Computed properties of LiSbTiSnO6 (R3)

This crystal was modelled from LiSbSn2O6 (R3; itself made from ZnTiO3 by substitution) by replacing 50% of the Sn by Ti in an ordered pattern.

How was it computed?
We optimised the atoms and lattice with plane-wave PBE in VASP, keeping the symmetry. We then ran the hybrid PBE0 (VASP) on the result. For comparison we relaxed it with local-orbital LDA+U (SIESTA; U = 2.5 eV on Ti 3d).

Computing times, on virtual CPUs of a shared server
Method | k-points | One run
PBE (VASP) | 5×5×5 | not given
LDA+U (SIESTA) | 5×5×5 | 93 s on 4 CPUs
rSCAN (GPAW) | 5×5×5 | not given
PBE0 (VASP) | 3×3×3 | not given
One run is the wall time to compute the 10-atom cell from scratch, at fixed geometry with those k-points, plus any analysis of its bands, orbitals and charges, which differs between methods.

A machine-learned potential finds that this structure, once disturbed, distorts and gains at least 13 meV per atom. The PBE0 k-mesh misses a band edge, which was reached by a step of 0.20 eV along the PBE bands. A static permittivity above about 25 can be sensitive to the pseudopotential for Ti. Programs then differ by 10 to 40%, and two that agree can share an error.

What does the calculation predict?
Property | Method and value
Band gap (eV) | PBE gives 1.74, PBE0 gives 3.53, LDA+U gives 1.78
Formation energy (eV/atom) | PBE gives −1.967
Volume per atom (Å³) | PBE gives 12.16, LDA+U gives 11.54
Mean static permittivity | PBE gives 74.3

In PBE the gap is indirect; the valence edge is mainly O p and Sb s.

What is known of its stability?
At 0 K, PBE finds almost no stiffness against one strain, though PBE in the program Quantum ESPRESSO finds no imaginary vibration at the zone centre.

Where are the atoms?
Trigonal, R3 (No. 146, hexagonal axes), with a = 5.483 Å, c = 14.007 Å
Li 3a (0, 0, 0.7047)
O 9b (0.0641, 0.3173, 0.1083), 9b (0.0271, 0.6064, 0.2668)
Ti 3a (0, 0, 0.5039)
Sn 3a (0, 0, 0.0030)
Sb 3a (0, 0, 0.2220)